Relaxed structures: Ag3Zn2

In Ag3Zn2, one Zn atom in 14 was replaced by Mg or Hg. All runs used one cell of 35 atoms, in which the atoms and the lattice relaxed.

Mg substituting for Zn in Ag3Zn2 (R-3m), 1 in 14, relaxed in PBE (VASP):
{"group": "R3", "cell": {"a": 7.707, "c": 34.545}, "sites": [["Ag", "3a", 0, 0, 0.0956], ["Ag", "3a", 0, 0, 0.5005], ["Ag", "3a", 0, 0, 0.9033], ["Ag", "9b", 0.045, 0.2379, 0.5705], ["Ag", "9b", 0.0475, 0.2376, 0.1663], ["Ag", "9b", 0.05, 0.239, 0.7632], ["Ag", "9b", 0.1403, 0.7147, 0.9027], ["Ag", "9b", 0.1433, 0.7139, 0.0967], ["Ag", "9b", 0.1445, 0.7163, 0.4998], ["Mg", "3a", 0, 0, 0.3007], ["Zn", "3a", 0, 0, 0.6988], ["Zn", "9b", 0.0449, 0.2331, 0.9686], ["Zn", "9b", 0.0474, 0.245, 0.3659], ["Zn", "9b", 0.1353, 0.7083, 0.6981], ["Zn", "9b", 0.1468, 0.7145, 0.3019]]}

Hg substituting for Zn in Ag3Zn2 (R-3m), 1 in 14, relaxed in PBE (VASP):
{"group": "R3", "cell": {"a": 7.722, "c": 34.637}, "sites": [["Ag", "3a", 0, 0, 0.0959], ["Ag", "3a", 0, 0, 0.4999], ["Ag", "3a", 0, 0, 0.903], ["Ag", "9b", 0.0447, 0.2374, 0.5699], ["Ag", "9b", 0.0481, 0.2379, 0.1662], ["Ag", "9b", 0.051, 0.2385, 0.7639], ["Ag", "9b", 0.1399, 0.7152, 0.902], ["Ag", "9b", 0.1437, 0.7142, 0.0964], ["Ag", "9b", 0.1439, 0.716, 0.4998], ["Hg", "3a", 0, 0, 0.3045], ["Zn", "3a", 0, 0, 0.6988], ["Zn", "9b", 0.038, 0.2292, 0.968], ["Zn", "9b", 0.0501, 0.2541, 0.3669], ["Zn", "9b", 0.1383, 0.7087, 0.6982], ["Zn", "9b", 0.1421, 0.7054, 0.3014]]}
